Relaxed structures: Ag2GeTe2S

In Ag2GeTe2S, every S atom was replaced by O or Se. Each began in the structure of Ag2GeTe2S, and the atoms and the lattice relaxed within its symmetry.

Ag2GeTe2S (Cmc21), relaxed in r2SCAN+rVV10 (our DFT code):
{"group": "Cmc2_1", "cell": {"a": 13.1, "b": 7.356, "c": 6.822}, "sites": [["Ag", "8b", 0.1389, 0.1683, 0.4897], ["Ge", "4a", 0, 0.3547, 0.9879], ["S", "4a", 0, 0.362, 0.3419], ["Te", "8b", 0.1633, 0.1928, 0.8889]]}

Ag2GeTe2S (Cmc21), relaxed in r2SCAN-L (VASP):
{"group": "Cmc2_1", "cell": {"a": 13.327, "b": 7.427, "c": 6.865}, "sites": [["Ag", "8b", 0.1381, 0.1659, 0.4898], ["Ge", "4a", 0, 0.3558, 0.9855], ["S", "4a", 0, 0.362, 0.3411], ["Te", "8b", 0.1625, 0.1962, 0.8905]]}

Ag2GeTe2S (Cmc21), relaxed in HSEsol (our DFT code):
{"group": "Cmc2_1", "cell": {"a": 13.04, "b": 7.33, "c": 6.765}, "sites": [["Ag", "8b", 0.1419, 0.1718, 0.488], ["Ge", "4a", 0, 0.3544, 0.9895], ["S", "4a", 0, 0.3628, 0.3431], ["Te", "8b", 0.1619, 0.1905, 0.8893]]}

Ag2GeTe2O (Cmc21), relaxed in PBEsol (our DFT code):
{"group": "Cmc2_1", "cell": {"a": 15.431, "b": 8.18, "c": 4.792}, "sites": [["Ag", "8b", 0.1681, 0.0887, 0.4102], ["Ge", "4a", 0, 0.3756, 0.0354], ["O", "4a", 0, 0.4184, 0.4024], ["Te", "8b", 0.1541, 0.2614, 0.9144]]}

Ag2GeTe2O (Cmc21), relaxed in r2SCAN+rVV10 (our DFT code):
{"group": "Cmc2_1", "cell": {"a": 15.408, "b": 8.179, "c": 4.84}, "sites": [["Ag", "8b", 0.1561, 0.0895, 0.4148], ["Ge", "4a", 0, 0.3784, 0.0308], ["O", "4a", 0, 0.4192, 0.3919], ["Te", "8b", 0.1518, 0.2641, 0.9174]]}

Ag2GeTe2O (Cmc21), relaxed in HSEsol (our DFT code):
{"group": "Cmc2_1", "cell": {"a": 15.231, "b": 8.25, "c": 4.85}, "sites": [["Ag", "8b", 0.16, 0.0913, 0.4212], ["Ge", "4a", 0, 0.3785, 0.0219], ["O", "4a", 0, 0.4247, 0.3774], ["Te", "8b", 0.1514, 0.2572, 0.9226]]}

Ag2GeTe2O (Cmc21), relaxed in HSE06 (our DFT code):
{"group": "Cmc2_1", "cell": {"a": 15.538, "b": 8.465, "c": 4.916}, "sites": [["Ag", "8b", 0.1466, 0.0922, 0.4279], ["Ge", "4a", 0, 0.3798, 0.0117], ["O", "4a", 0, 0.4294, 0.3626], ["Te", "8b", 0.1485, 0.2537, 0.9285]]}

Ag2GeTe2Se (Cmc21), relaxed in r2SCAN+rVV10 (our DFT code):
{"group": "Cmc2_1", "cell": {"a": 13.163, "b": 7.481, "c": 7.02}, "sites": [["Ag", "8b", 0.1515, 0.1649, 0.4942], ["Ge", "4a", 0, 0.3503, 0.9849], ["Se", "4a", 0, 0.3504, 0.3456], ["Te", "8b", 0.1616, 0.1883, 0.8841]]}

Ag2GeTe2Se (Cmc21), relaxed in HSEsol (our DFT code):
{"group": "Cmc2_1", "cell": {"a": 13.105, "b": 7.457, "c": 6.954}, "sites": [["Ag", "8b", 0.1521, 0.1668, 0.4932], ["Ge", "4a", 0, 0.349, 0.9848], ["Se", "4a", 0, 0.3527, 0.3457], ["Te", "8b", 0.1609, 0.1869, 0.8851]]}

Ag2GeTe2Se (Cmc21), relaxed in LDA (CP2K):
{"group": "Cmc2_1", "cell": {"a": 12.992, "b": 7.374, "c": 6.982}, "sites": [["Ag", "8b", 0.1537, 0.1736, 0.4937], ["Ge", "4a", 0, 0.3489, 0.9869], ["Se", "4a", 0, 0.3473, 0.349], ["Te", "8b", 0.1618, 0.1804, 0.8819]]}

Ag2GeTe2Se (Cmc21), held on the lattice of Ag2GeTe2S, relaxed in r2SCAN (our DFT code):
{"group": "Cmc2_1", "cell": {"a": 13.21, "b": 7.403, "c": 6.861}, "sites": [["Ag", "8b", 0.1509, 0.1569, 0.4905], ["Ge", "4a", 0, 0.3533, 0.9868], ["Se", "4a", 0, 0.3448, 0.3499], ["Te", "8b", 0.1621, 0.1976, 0.8848]]}

Ag2GeTe2Se (Cmc21), held on the lattice of Ag2GeTe2S, relaxed in PBEsol (our DFT code):
{"group": "Cmc2_1", "cell": {"a": 12.971, "b": 7.298, "c": 6.838}, "sites": [["Ag", "8b", 0.152, 0.166, 0.4924], ["Ge", "4a", 0, 0.3499, 0.9863], ["Se", "4a", 0, 0.343, 0.3502], ["Te", "8b", 0.1638, 0.1874, 0.8829]]}

Ag2GeTe2Se (Cmc21), held on the lattice of Ag2GeTe2S, relaxed in r2SCAN+rVV10 (our DFT code):
{"group": "Cmc2_1", "cell": {"a": 13.1, "b": 7.354, "c": 6.823}, "sites": [["Ag", "8b", 0.1488, 0.1469, 0.4916], ["Ge", "4a", 0, 0.3572, 0.9876], ["Se", "4a", 0, 0.3399, 0.3504], ["Te", "8b", 0.1638, 0.2055, 0.883]]}

Ag2GeTe2Se (Cmc21), held on the lattice of Ag2GeTe2S, relaxed in HSEsol (our DFT code):
{"group": "Cmc2_1", "cell": {"a": 13.049, "b": 7.326, "c": 6.765}, "sites": [["Ag", "8b", 0.151, 0.16, 0.4899], ["Ge", "4a", 0, 0.3515, 0.9863], ["Se", "4a", 0, 0.3465, 0.3497], ["Te", "8b", 0.1623, 0.1948, 0.8856]]}

Ag2GeTe2Se (Cmc21), held on the lattice of Ag2GeTe2S, relaxed in HSE06 (our DFT code):
{"group": "Cmc2_1", "cell": {"a": 13.286, "b": 7.452, "c": 6.829}, "sites": [["Ag", "8b", 0.151, 0.1574, 0.4891], ["Ge", "4a", 0, 0.3522, 0.986], ["Se", "4a", 0, 0.3484, 0.3494], ["Te", "8b", 0.1611, 0.1976, 0.8868]]}
